Relaxed structures: ZrPtS2Te2

In a sheet of ZrPtS2Te2, every Zr atom was replaced by Ti, Mo, Sn or Hf. Each began in the structure of ZrPtS2Te2, and the atoms and the in-plane lattice relaxed within its symmetry.

A sheet of ZrPtS2Te2, relaxed in PBE (VASP):
6
Lattice="6.2693 0 0 0 3.7836 0 0 0 16.519" pbc="T T F"
S 5.16 1.892 6.54
S 2.259 0 7.074
Zr 6.06 0 7.886
Pt 3.264 1.892 8.309
Te 1.047 1.892 9.849
Te 4.152 0 10.005

A sheet of ZrPtS2Te2, relaxed in RPBE (GPAW):
6
Lattice="6.3976 0 0 0 3.8273 0 0 0 16.519" pbc="T T F"
S 5.26 1.914 6.59
S 2.295 0 7.056
Zr 6.256 0 7.867
Pt 3.28 1.914 8.327
Te 1.067 1.914 9.866
Te 4.234 0 9.957

A sheet of TiPtS2Te2, relaxed in PBE (VASP):
6
Lattice="6.0703 0 0 0 3.6839 0 0 0 16.4621" pbc="T T F"
S 2.112 0 6.64
S 5.055 1.842 6.952
Ti 0.241 0 7.958
Pt 2.886 1.842 8.141
Te 3.989 0 9.729
Te 0.893 1.842 9.973

A sheet of MoPtS2Te2, unstable to distortion according to a learned potential, relaxed in PBE (VASP):
6
Lattice="6.0196 0 0 0 3.485 0 0 0 16.492" pbc="T T F"
S 5.003 1.742 6.464
S 1.924 0 7.056
Mo 5.719 0 7.966
Pt 3.254 1.742 8.072
Te 0.991 1.742 9.778
Te 4.178 0 10.146

A sheet of SnPtS2Te2, relaxed in PBE (VASP):
6
Lattice="6.6254 0 0 0 3.8559 0 0 0 16.5185" pbc="T T F"
S 5.339 1.928 6.776
S 2.374 0 6.934
Sn 0.015 0 8.02
Pt 3.315 1.928 8.215
Te 4.307 0 9.74
Te 1.213 1.928 9.876

A sheet of HfPtS2Te2, relaxed in PBE (VASP) (doubtful):
6
Lattice="6.3218 0 0 0 3.784 0 0 0 16.5318" pbc="T T F"
S 5.216 1.892 6.609
S 2.262 0 7.029
Hf 6.202 0 7.876
Pt 3.23 1.892 8.302
Te 4.18 0 9.936
Te 1.037 1.892 9.851

A sheet of HfPtS2Te2, relaxed in RPBE (GPAW):
6
Lattice="6.4469 0 0 0 3.8268 0 0 0 16.5318" pbc="T T F"
S 5.311 1.913 6.658
S 2.304 0 6.995
Hf 6.384 0 7.874
Pt 3.252 1.913 8.307
Te 4.248 0 9.895
Te 1.066 1.913 9.872

A sheet of TiPtS2Te2, held on the lattice of ZrPtS2Te2, relaxed in PBE (VASP):
6
Lattice="6.269 0 0 0 3.784 0 0 0 16.519" pbc="T T F"
S 5.216 1.892 6.793
S 2.174 0 7.045
Ti 6.209 0 7.88
Pt 3.169 1.892 8.293
Te 0.97 1.892 9.802
Te 4.204 0 9.85
